Relaxed structures: C6H9FO4

Hydrostatic pressure was applied to C6H9FO4. The atoms and the lattice relaxed at each pressure.

C6H9FO4 (P212121), relaxed in r2SCAN+D3(BJ) (our DFT code) (doubtful: two programs disagree under rVV10):
{"group": "P2_12_12_1", "cell": {"a": 7.302, "b": 8.167, "c": 11.534}, "sites": [["C", "4a", 0.0419, 0.5715, 0.0787], ["C", "4a", 0.043, 0.1425, 0.3105], ["C", "4a", 0.1695, 0.9481, 0.696], ["C", "4a", 0.1953, 0.8996, 0.3707], ["C", "4a", 0.2316, 0.062, 0.309], ["C", "4a", 0.2459, 0.5475, 0.0849], ["F", "4a", 0.1597, 0.8496, 0.8899], ["H", "4a", 0.0055, 0.6459, 0.0034], ["H", "4a", 0.0333, 0.5987, 0.2647], ["H", "4a", 0.0413, 0.015, 0.706], ["H", "4a", 0.1044, 0.3606, 0.3741], ["H", "4a", 0.1391, 0.8258, 0.664], ["H", "4a", 0.192, 0.337, 0.6119], ["H", "4a", 0.2236, 0.544, 0.6516], ["H", "4a", 0.2238, 0.6015, 0.4502], ["H", "4a", 0.2443, 0.9886, 0.1333], ["O", "4a", 0.0436, 0.3127, 0.3057], ["O", "4a", 0.0459, 0.9119, 0.4363], ["O", "4a", 0.1755, 0.4963, 0.4772], ["O", "4a", 0.2116, 0.2227, 0.8675]]}

C6H9FO4 (P212121), relaxed in rVV10 (our DFT code) (doubtful: two programs disagree under rVV10):
{"group": "P2_12_12_1", "cell": {"a": 7.286, "b": 8.175, "c": 11.577}, "sites": [["C", "4a", 0.0433, 0.5721, 0.0795], ["C", "4a", 0.0441, 0.1447, 0.3103], ["C", "4a", 0.1666, 0.947, 0.6945], ["C", "4a", 0.2001, 0.9008, 0.3706], ["C", "4a", 0.2345, 0.0636, 0.308], ["C", "4a", 0.2481, 0.5437, 0.0877], ["F", "4a", 0.1534, 0.8456, 0.8894], ["H", "4a", 0.01, 0.6468, 0.0034], ["H", "4a", 0.0323, 0.6023, 0.2657], ["H", "4a", 0.0378, 0.0153, 0.704], ["H", "4a", 0.1041, 0.3651, 0.3761], ["H", "4a", 0.1348, 0.8243, 0.6621], ["H", "4a", 0.1862, 0.3419, 0.6154], ["H", "4a", 0.2235, 0.6056, 0.4509], ["H", "4a", 0.2247, 0.5498, 0.6542], ["H", "4a", 0.2453, 0.9898, 0.1319], ["O", "4a", 0.0443, 0.3168, 0.3063], ["O", "4a", 0.0488, 0.9117, 0.437], ["O", "4a", 0.1704, 0.5015, 0.4796], ["O", "4a", 0.2048, 0.2223, 0.8672]]}

C6H9FO4 (P212121), relaxed in HSE06+D3(BJ) (our DFT code):
{"group": "P2_12_12_1", "cell": {"a": 7.41, "b": 8.208, "c": 11.815}, "sites": [["C", "4a", 0.0331, 0.5697, 0.0755], ["C", "4a", 0.0495, 0.1399, 0.3161], ["C", "4a", 0.1713, 0.9539, 0.7027], ["C", "4a", 0.1978, 0.8986, 0.3744], ["C", "4a", 0.2344, 0.5472, 0.0801], ["C", "4a", 0.2351, 0.0597, 0.314], ["F", "4a", 0.1554, 0.854, 0.8901], ["H", "4a", 0.0034, 0.1438, 0.4977], ["H", "4a", 0.026, 0.5937, 0.2563], ["H", "4a", 0.0461, 0.0223, 0.7117], ["H", "4a", 0.1106, 0.3576, 0.3747], ["H", "4a", 0.1398, 0.8333, 0.67], ["H", "4a", 0.2054, 0.3386, 0.6084], ["H", "4a", 0.2298, 0.5981, 0.4483], ["H", "4a", 0.234, 0.5456, 0.6436], ["H", "4a", 0.2411, 0.9833, 0.1429], ["O", "4a", 0.0487, 0.3081, 0.3098], ["O", "4a", 0.0518, 0.9122, 0.4382], ["O", "4a", 0.1893, 0.4915, 0.4747], ["O", "4a", 0.2127, 0.2235, 0.8705]]}

C6H9FO4 (P212121), at 2 GPa, relaxed in r2SCAN+D3(BJ) (our DFT code) (doubtful: two programs disagree under rVV10):
{"group": "P2_12_12_1", "cell": {"a": 7.091, "b": 7.925, "c": 11.058}, "sites": [["C", "4a", 0.0381, 0.1491, 0.306], ["C", "4a", 0.0529, 0.5702, 0.0821], ["C", "4a", 0.1654, 0.9415, 0.6876], ["C", "4a", 0.1973, 0.9, 0.3683], ["C", "4a", 0.2325, 0.0678, 0.3051], ["C", "4a", 0.2391, 0.4568, 0.5955], ["F", "4a", 0.1587, 0.8397, 0.8904], ["H", "4a", 0.0218, 0.6449, 0.0018], ["H", "4a", 0.0327, 0.0093, 0.6977], ["H", "4a", 0.0373, 0.609, 0.2746], ["H", "4a", 0.0926, 0.3714, 0.3819], ["H", "4a", 0.1351, 0.8157, 0.6539], ["H", "4a", 0.1755, 0.3372, 0.6222], ["H", "4a", 0.214, 0.6107, 0.4551], ["H", "4a", 0.2148, 0.5475, 0.6684], ["H", "4a", 0.2459, 0.9925, 0.1227], ["O", "4a", 0.0379, 0.3241, 0.3069], ["O", "4a", 0.0404, 0.9075, 0.4338], ["O", "4a", 0.1512, 0.5097, 0.4872], ["O", "4a", 0.2027, 0.2236, 0.8662]]}

C6H9FO4 (P212121), at 2 GPa, relaxed in rVV10 (VASP) (doubtful: two programs disagree under rVV10):
{"group": "P2_12_12_1", "cell": {"a": 7.097, "b": 7.934, "c": 11.068}, "sites": [["C", "4a", 0.0387, 0.1514, 0.3055], ["C", "4a", 0.0549, 0.5715, 0.0828], ["C", "4a", 0.1635, 0.9402, 0.686], ["C", "4a", 0.2, 0.9008, 0.3678], ["C", "4a", 0.2339, 0.0689, 0.3038], ["C", "4a", 0.2369, 0.4585, 0.5982], ["F", "4a", 0.1544, 0.8361, 0.8911], ["H", "4a", 0.0263, 0.6461, 0.0015], ["H", "4a", 0.03, 0.0083, 0.696], ["H", "4a", 0.0366, 0.6132, 0.2762], ["H", "4a", 0.0925, 0.3767, 0.3841], ["H", "4a", 0.1334, 0.8138, 0.6517], ["H", "4a", 0.1703, 0.3393, 0.6245], ["H", "4a", 0.2138, 0.6145, 0.4557], ["H", "4a", 0.2141, 0.5499, 0.6715], ["H", "4a", 0.2471, 0.9928, 0.1209], ["O", "4a", 0.0391, 0.3285, 0.3073], ["O", "4a", 0.0416, 0.9074, 0.4346], ["O", "4a", 0.1472, 0.5142, 0.4891], ["O", "4a", 0.1981, 0.2242, 0.8657]]}

C6H9FO4 (P212121), at 2 GPa, relaxed in HSE06+D3(BJ) (our DFT code):
{"group": "P2_12_12_1", "cell": {"a": 7.134, "b": 7.944, "c": 11.194}, "sites": [["C", "4a", 0.043, 0.1485, 0.3092], ["C", "4a", 0.0469, 0.5696, 0.0807], ["C", "4a", 0.1645, 0.9439, 0.6914], ["C", "4a", 0.1996, 0.9004, 0.37], ["C", "4a", 0.2362, 0.0677, 0.308], ["C", "4a", 0.2462, 0.457, 0.5928], ["F", "4a", 0.1545, 0.8419, 0.8899], ["H", "4a", 0.0164, 0.6443, 0.0014], ["H", "4a", 0.0315, 0.6065, 0.2701], ["H", "4a", 0.0335, 0.0127, 0.7013], ["H", "4a", 0.0966, 0.3706, 0.3816], ["H", "4a", 0.133, 0.819, 0.6576], ["H", "4a", 0.1832, 0.3382, 0.62], ["H", "4a", 0.2188, 0.6091, 0.4542], ["H", "4a", 0.2214, 0.5483, 0.664], ["H", "4a", 0.2461, 0.9906, 0.128], ["O", "4a", 0.0413, 0.322, 0.3088], ["O", "4a", 0.0447, 0.9091, 0.4342], ["O", "4a", 0.1604, 0.5071, 0.4859], ["O", "4a", 0.203, 0.2231, 0.8675]]}

C6H9FO4 (P212121), at 4 GPa, relaxed in r2SCAN+D3(BJ) (our DFT code):
{"group": "P2_12_12_1", "cell": {"a": 7.007, "b": 7.761, "c": 10.738}, "sites": [["C", "4a", 0.0353, 0.153, 0.3048], ["C", "4a", 0.0601, 0.5677, 0.0838], ["C", "4a", 0.1642, 0.9367, 0.6839], ["C", "4a", 0.1965, 0.8988, 0.367], ["C", "4a", 0.2309, 0.4592, 0.6031], ["C", "4a", 0.2318, 0.0711, 0.3043], ["F", "4a", 0.1607, 0.8348, 0.8933], ["H", "4a", 0.0308, 0.0071, 0.6937], ["H", "4a", 0.0327, 0.6407, 0.9991], ["H", "4a", 0.0378, 0.6161, 0.2802], ["H", "4a", 0.0833, 0.3779, 0.3899], ["H", "4a", 0.132, 0.8081, 0.6504], ["H", "4a", 0.1681, 0.336, 0.6292], ["H", "4a", 0.2069, 0.616, 0.4587], ["H", "4a", 0.2109, 0.5481, 0.681], ["H", "4a", 0.2455, 0.9978, 0.1165], ["O", "4a", 0.0335, 0.3309, 0.3105], ["O", "4a", 0.0352, 0.9023, 0.4317], ["O", "4a", 0.1364, 0.5189, 0.4952], ["O", "4a", 0.2, 0.226, 0.8655]]}

C6H9FO4 (P212121), at 4 GPa, relaxed in rVV10 (our DFT code):
{"group": "P2_12_12_1", "cell": {"a": 7.044, "b": 7.806, "c": 10.79}, "sites": [["C", "4a", 0.0368, 0.1547, 0.3053], ["C", "4a", 0.0609, 0.5684, 0.0842], ["C", "4a", 0.1626, 0.9354, 0.6837], ["C", "4a", 0.1986, 0.8996, 0.367], ["C", "4a", 0.2308, 0.4609, 0.6055], ["C", "4a", 0.2334, 0.072, 0.3043], ["F", "4a", 0.1569, 0.8331, 0.8945], ["H", "4a", 0.0286, 0.0055, 0.6934], ["H", "4a", 0.0357, 0.6194, 0.2805], ["H", "4a", 0.0362, 0.6406, 0.9988], ["H", "4a", 0.0835, 0.3806, 0.3923], ["H", "4a", 0.1309, 0.8065, 0.6499], ["H", "4a", 0.1659, 0.3383, 0.6315], ["H", "4a", 0.2077, 0.6182, 0.4599], ["H", "4a", 0.2126, 0.55, 0.6836], ["H", "4a", 0.2472, 0.9984, 0.1162], ["O", "4a", 0.0353, 0.3337, 0.3116], ["O", "4a", 0.0362, 0.9022, 0.4321], ["O", "4a", 0.1345, 0.5224, 0.4976], ["O", "4a", 0.1974, 0.2258, 0.865]]}

C6H9FO4 (P212121), at 6 GPa, relaxed in r2SCAN+D3(BJ) (our DFT code):
{"group": "P2_12_12_1", "cell": {"a": 6.956, "b": 7.655, "c": 10.491}, "sites": [["C", "4a", 0.0335, 0.1551, 0.3047], ["C", "4a", 0.0651, 0.5647, 0.0843], ["C", "4a", 0.1635, 0.9335, 0.6816], ["C", "4a", 0.1954, 0.897, 0.3663], ["C", "4a", 0.2259, 0.4609, 0.6085], ["C", "4a", 0.2314, 0.0729, 0.3045], ["F", "4a", 0.162, 0.8331, 0.8969], ["H", "4a", 0.0302, 0.0065, 0.6911], ["H", "4a", 0.0376, 0.6204, 0.2836], ["H", "4a", 0.0403, 0.6356, 0.9962], ["H", "4a", 0.0763, 0.3816, 0.3969], ["H", "4a", 0.1293, 0.803, 0.6487], ["H", "4a", 0.1645, 0.3346, 0.6333], ["H", "4a", 0.2026, 0.6193, 0.4609], ["H", "4a", 0.2089, 0.5473, 0.6906], ["H", "4a", 0.2448, 0.0022, 0.1121], ["O", "4a", 0.0306, 0.3347, 0.314], ["O", "4a", 0.0307, 0.8972, 0.4301], ["O", "4a", 0.1265, 0.5261, 0.5014], ["O", "4a", 0.1989, 0.2285, 0.8647]]}

C6H9FO4 (P212121), at 6 GPa, relaxed in rVV10 (our DFT code):
{"group": "P2_12_12_1", "cell": {"a": 6.999, "b": 7.698, "c": 10.541}, "sites": [["C", "4a", 0.0355, 0.1568, 0.3051], ["C", "4a", 0.0655, 0.5655, 0.085], ["C", "4a", 0.1621, 0.9328, 0.6813], ["C", "4a", 0.1973, 0.8976, 0.3662], ["C", "4a", 0.2262, 0.462, 0.6111], ["C", "4a", 0.233, 0.0734, 0.3044], ["F", "4a", 0.1583, 0.8317, 0.898], ["H", "4a", 0.0281, 0.005, 0.691], ["H", "4a", 0.0348, 0.6238, 0.2841], ["H", "4a", 0.0435, 0.6354, 0.996], ["H", "4a", 0.0764, 0.3842, 0.3994], ["H", "4a", 0.1289, 0.8021, 0.6478], ["H", "4a", 0.1627, 0.3363, 0.6358], ["H", "4a", 0.2037, 0.6207, 0.4622], ["H", "4a", 0.2108, 0.5485, 0.6934], ["H", "4a", 0.2466, 0.0014, 0.112], ["O", "4a", 0.0317, 0.8969, 0.4302], ["O", "4a", 0.0324, 0.3375, 0.3153], ["O", "4a", 0.1256, 0.5291, 0.5039], ["O", "4a", 0.1969, 0.2287, 0.8641]]}

C6H9FO4 (P212121), at 6 GPa, relaxed in HSE06+D3(BJ) (our DFT code):
{"group": "P2_12_12_1", "cell": {"a": 6.959, "b": 7.656, "c": 10.594}, "sites": [["C", "4a", 0.0366, 0.1554, 0.3053], ["C", "4a", 0.0606, 0.5661, 0.0841], ["C", "4a", 0.1632, 0.936, 0.6827], ["C", "4a", 0.1971, 0.8983, 0.3669], ["C", "4a", 0.23, 0.4602, 0.6059], ["C", "4a", 0.234, 0.0733, 0.305], ["F", "4a", 0.1583, 0.8333, 0.8934], ["H", "4a", 0.0301, 0.0089, 0.6924], ["H", "4a", 0.0353, 0.6189, 0.2814], ["H", "4a", 0.0357, 0.6385, 0.9975], ["H", "4a", 0.0805, 0.382, 0.3937], ["H", "4a", 0.1288, 0.8062, 0.6489], ["H", "4a", 0.1683, 0.3347, 0.6316], ["H", "4a", 0.206, 0.6182, 0.4601], ["H", "4a", 0.2111, 0.5477, 0.6861], ["H", "4a", 0.2444, 0.9987, 0.1151], ["O", "4a", 0.0332, 0.3341, 0.3129], ["O", "4a", 0.0346, 0.9006, 0.4304], ["O", "4a", 0.1335, 0.5226, 0.4991], ["O", "4a", 0.1989, 0.2274, 0.8652]]}
